Relaxed structures: Hf3C2N

In Hf3C2N, one Hf atom in 15 (site 1 of 2) was replaced by Nb or Ta. All runs used one cell of 30 atoms, in which the atoms and the lattice relaxed.

Hf3C2N (C2/m), relaxed in PBEsol (VASP):
{"group": "C2/m", "cell": {"a": 5.593, "b": 9.698, "c": 3.233, "beta": 125.31}, "sites": [["C", "4h", 0, 0.333, 0.5], ["Hf", "2b", 0, 0.5, 0], ["Hf", "4g", 0, 0.1678, 0], ["N", "2c", 0, 0, 0.5]]}

Nb substituting for Hf (site 1 of 2) in Hf3C2N (C2/m), 1 in 15, relaxed in PBEsol (VASP):
30
Lattice="-4.8419 -2.2759 -4.8411 -4.8419 -2.2759 4.8411 -6.4541 4.5478 0" pbc="T T T"
Hf -4.842 -2.276 -3.224
C -8.069 -0.002 -3.222
C -9.679 -2.3 -1.622
C -6.457 -2.277 -1.62
Hf -12.921 -0.003 -1.615
Hf -9.685 -0.015 -1.62
Hf -6.453 0.011 -1.62
Hf -3.217 -0.001 -1.615
C -9.681 2.273 -1.62
C -6.459 2.296 -1.622
Hf -11.291 -2.297 -0.002
Hf -8.059 -2.291 0.01
Hf -4.842 -2.276 0.003
N -14.518 -0.006 0.001
N -11.294 -0.001 0.002
N -8.069 -0.002 0.004
N -4.844 -0.003 0.002
N -1.62 0.002 0.001
Hf -8.079 2.287 0.01
Hf -4.847 2.293 -0.002
C -9.684 -2.281 1.616
C -6.437 -2.275 1.629
Hf -12.909 -0.006 1.629
Hf -9.684 -0.004 1.624
Hf -6.454 0 1.624
Hf -3.229 0.002 1.629
C -9.701 2.271 1.629
C -6.453 2.277 1.616
Nb -4.842 -2.276 3.153
C -8.069 -0.002 3.225

Ta substituting for Hf (site 1 of 2) in Hf3C2N (C2/m), 1 in 15, relaxed in PBEsol (VASP):
30
Lattice="-4.8403 -2.2749 -4.8396 -4.8403 -2.2749 4.8396 -6.4529 4.5479 0" pbc="T T T"
Hf -4.84 -2.275 -3.218
C -8.067 -0.001 -3.222
C -9.675 -2.311 -1.62
C -6.455 -2.274 -1.618
Hf -12.911 -0.001 -1.615
Hf -9.681 -0.014 -1.62
Hf -6.453 0.013 -1.62
Hf -3.222 -0.001 -1.615
C -9.679 2.272 -1.618
C -6.459 2.309 -1.62
Hf -11.288 -2.29 -0.002
Hf -8.056 -2.286 0.01
Hf -4.84 -2.275 -0.003
N -14.531 -0.003 -0.012
N -11.293 -0.002 0.001
N -8.067 -0.001 0.005
N -4.841 0 0.001
N -1.603 0.001 -0.012
Hf -8.077 2.285 0.01
Hf -4.845 2.289 -0.002
C -9.68 -2.277 1.616
C -6.426 -2.275 1.639
Hf -12.907 -0.006 1.628
Hf -9.68 -0.004 1.623
Hf -6.453 0.002 1.623
Hf -3.226 0.004 1.628
C -9.707 2.273 1.639
C -6.453 2.275 1.616
Ta -4.84 -2.275 3.153
C -8.067 -0.001 3.224
